Relaxed structures: AlP

In AlP, every P atom was replaced by N, As or Sb. Each began in the structure of AlP, and the atoms and the lattice relaxed within its symmetry.

AlAs (Fm-3m), held on the lattice of AlP, relaxed in PBEsol (Quantum ESPRESSO):
{"group": "Fm-3m", "cell": {"a": 5.034}, "sites": [["Al", "4a", 0, 0, 0], ["As", "4b", 0, 0, 0.5]]}
